Relaxed structures: KBi2NbO6

In KBi2NbO6, every O atom was replaced by S or Se. Each began in the structure of KBi2NbO6, and the atoms and the lattice relaxed within its symmetry.

KBi2NbO6 (C2/m), relaxed in PBEsol (VASP):
{"group": "C2/m", "cell": {"a": 12.581, "b": 5.652, "c": 9.03, "beta": 107.18}, "sites": [["Bi", "4i", 0.0855, 0.5, 0.199], ["Bi", "4i", 0.1296, 0, 0.9241], ["K", "4i", 0.1192, 0, 0.4825], ["Nb", "4i", 0.1599, 0.5, 0.7141], ["O", "4g", 0, 0.2593, 0], ["O", "4i", 0.1762, 0.5, 0.5218], ["O", "8j", 0.0443, 0.2651, 0.7181], ["O", "8j", 0.2371, 0.2362, 0.1614]]}
